CaCr2Ga9 (P6/mmm)

The starting structure is that of CaCo2Al9 (P6/mmm), with Co replaced by Cr, and Al replaced by Ga.

Method
VASP relaxed the atoms and the lattice in PBE, with PBE PAW potentials (Ca_pv, Cr_pv, Ga_d), a 520 eV cutoff, Gaussian smearing of 0.1 eV and 8×3×2 k-points along the computed cell's own vectors. The spins are collinear and spin–orbit coupling is left out, so no moment has an orbital part. An atom's moment is the part within a sphere round it, so the atoms' moments needn't add up to the cell's. In a test, such moments on V to Ni lay typically 0.2 to 0.4 μB from measured ordered moments. In a test, a search of spin orders like the one below ended with antiparallel spins for three in four known antiferromagnets, and with parallel ones for seven in eight ferromagnets.

Computing times, on virtual CPUs of a shared Intel Xeon server
Method | k-points | Work | Runs | Total CPU time
PBE (VASP) | 8×3×2 | 1 cell of 24 atoms, relaxed | 11 | 10 h
A total includes any relaxation, mostly from another method's geometry, and further runs for band edges, spin states, other properties or references, whose cells and meshes can differ.

The atoms moved far, or the cell changed much in shape, as it relaxed. So its bonds may not be those of the starting structure. The PBE formation energy is against the pure elements, each relaxed by the same method, and has no fitted corrections. In a test on known compounds, such values lay typically 0.05 eV per atom from measured enthalpies, and over 0.18 in one case of ten. It doesn't show whether the crystal is stable against other compounds.

Structure
The crystal is hexagonal (P6/mmm). Its 24-atom cell in fractional coordinates:
a, b, c = 3.239, 8.623, 14.936 Å; α, β, γ = 90°, 90°, 90°
Ca 0 0 0
Ca 0 0.5 0.5
Cr 0 0 0.3333
Cr 0 0.5 0.1667
Cr 0 0.5 0.8333
Cr 0 0 0.6667
Ga 0 0.5 0
Ga 0 0.25 0.25
Ga 0 0.75 0.25
Ga 0.5 0 0.1913
Ga 0.5 0.7131 0.0956
Ga 0.5 0.2869 0.0956
Ga 0.5 0.2131 0.4044
Ga 0.5 0.7869 0.4044
Ga 0.5 0.5 0.3087
Ga 0 0 0.5
Ga 0 0.75 0.75
Ga 0 0.25 0.75
Ga 0.5 0.5 0.6913
Ga 0.5 0.2131 0.5956
Ga 0.5 0.7869 0.5956
Ga 0.5 0.7131 0.9044
Ga 0.5 0.2869 0.9044
Ga 0.5 0 0.8087

Spin moments in μB, in the same order of atoms:
PBE: 0.00 0.00 1.34 1.34 −1.34 −1.34 0.00 −0.03 −0.03 −0.02 −0.01 −0.01 −0.01 −0.01 −0.02 0.00 0.03 0.03 0.02 0.01 0.01 0.01 0.01 0.02

Results
Net spin moment of the 24-atom cell: PBE gives 0.00 μB
Formation energy: PBE gives −0.117 eV/atom
Volume: PBE gives 17.38 Å³ per atom

In PBE the state given has antiparallel spins that cancel, and no gap or one of under 0.1 eV. Its spins started with sizes of 3 μB on Cr. The cell was doubled to hold this order. The crystal was first relaxed from a start with parallel spins, and two other patterns of signs were then tried at that geometry. The lower lay 13 meV per atom of Cr below the first state, so it was relaxed in its turn and is the one given. The first had parallel spins, with a net moment of 3.38 μB for this cell. An order that wasn't tried may lie lower. The relaxation kept the symmetry of the atoms and their starting spins. Any distortions of under 0.02 Å were then averaged out.